Relaxed structures: WMoTe4

In a sheet of WMoTe4, every Te atom was replaced by S or Se. Each began in the structure of WMoTe4, and the atoms and the in-plane lattice relaxed within its symmetry.

A sheet of WMoTe4, relaxed in LDA (GPAW):
6
Lattice="5.9901 0 0 0 3.4581 0 0 0 16.6401" pbc="T T F"
Te 3.999 0 6.526
Te 0.995 1.729 6.526
W 2.001 0 8.32
Mo 4.991 1.729 8.32
Te 3.999 0 10.114
Te 0.995 1.729 10.115

A sheet of WMoS4, relaxed in LDA (GPAW):
6
Lattice="5.4036 0 0 0 3.1197 0 0 0 16.1425" pbc="T T F"
S 3.604 0 6.517
S 0.902 1.56 6.516
W 1.807 0 8.071
Mo 4.5 1.56 8.071
S 3.604 0 9.626
S 0.902 1.56 9.626

A sheet of WMoSe4, relaxed in LDA (GPAW):
6
Lattice="5.618 0 0 0 3.2433 0 0 0 16.3288" pbc="T T F"
Se 3.749 0 6.505
Se 0.935 1.622 6.505
W 1.878 0 8.164
Mo 4.679 1.622 8.164
Se 3.749 0 9.823
Se 0.935 1.622 9.823
